Relaxed structures: MoS2

In strained MoS2, one S atom in 16 was replaced by Cl, As or Bi. All runs used one cell of 24 atoms, in which the atoms and the lattice normal to the strained plane relaxed.

MoS2 (P63/mmc), under +3.6% of biaxial strain in the (0001) plane, relaxed in PBE+D3(BJ) (GPAW):
{"group": "P6_3/mmc", "cell": {"a": 3.261, "c": 11.924}, "sites": [["Mo", "2c", "1/3", "2/3", 0.25], ["S", "4f", "1/3", "2/3", 0.6217]]}

Cl substituting for S in MoS2 (P63/mmc), under +3.6% of biaxial strain in the (0001) plane, 1 in 16, relaxed in PBE+D3(BJ) (GPAW):
{"group": "P3m1", "cell": {"a": 6.523, "c": 11.929}, "sites": [["Cl", "1a", 0, 0, 0.6143], ["Mo", "1a", 0, 0, 0.2499], ["Mo", "1b", "1/3", "2/3", 0.7515], ["Mo", "3d", 0, 0.5, 0.2498], ["Mo", "3d", 0.3414, 0.1707, 0.751], ["S", "1a", 0, 0, 0.8751], ["S", "1b", "1/3", "2/3", 0.1216], ["S", "1b", "1/3", "2/3", 0.378], ["S", "3d", 0.0003, 0.5002, 0.6235], ["S", "3d", 0.3332, 0.1666, 0.1216], ["S", "3d", 0.3337, 0.1668, 0.3779], ["S", "3d", 0.5012, 0.0024, 0.8795]]}

As substituting for S in MoS2 (P63/mmc), under +3.6% of biaxial strain in the (0001) plane, 1 in 16, relaxed in PBE+D3(BJ) (GPAW):
{"group": "P3m1", "cell": {"a": 6.523, "c": 11.783}, "sites": [["As", "1a", 0, 0, 0.6076], ["Mo", "1a", 0, 0, 0.25], ["Mo", "1b", "1/3", "2/3", 0.7491], ["Mo", "3d", 0.3368, 0.1684, 0.7507], ["Mo", "3d", 0.5, 0, 0.2514], ["S", "1a", 0, 0, 0.8769], ["S", "1b", "1/3", "2/3", 0.1216], ["S", "1b", "1/3", "2/3", 0.3808], ["S", "3d", 0.0034, 0.5017, 0.8797], ["S", "3d", 0.3313, 0.1656, 0.3805], ["S", "3d", 0.3342, 0.1671, 0.121], ["S", "3d", 0.5004, 0.0008, 0.6214]]}

Bi substituting for S in MoS2 (P63/mmc), under +3.6% of biaxial strain in the (0001) plane, 1 in 16, spin-polarized, relaxed in PBE+D3(BJ) (GPAW):
{"group": "P3m1", "cell": {"a": 6.523, "c": 12.184}, "sites": [["Bi", "1a", 0, 0, 0.5868], ["Mo", "1a", 0, 0, 0.2442], ["Mo", "1b", "1/3", "2/3", 0.7592], ["Mo", "3d", 0.0007, 0.5004, 0.2441], ["Mo", "3d", 0.3385, 0.1693, 0.7611], ["S", "1a", 0, 0, 0.8802], ["S", "1b", "1/3", "2/3", 0.1185], ["S", "1b", "1/3", "2/3", 0.3707], ["S", "3d", 0.0006, 0.5003, 0.6347], ["S", "3d", 0.0023, 0.5011, 0.8856], ["S", "3d", 0.3331, 0.1665, 0.1185], ["S", "3d", 0.3347, 0.1673, 0.3695]]}
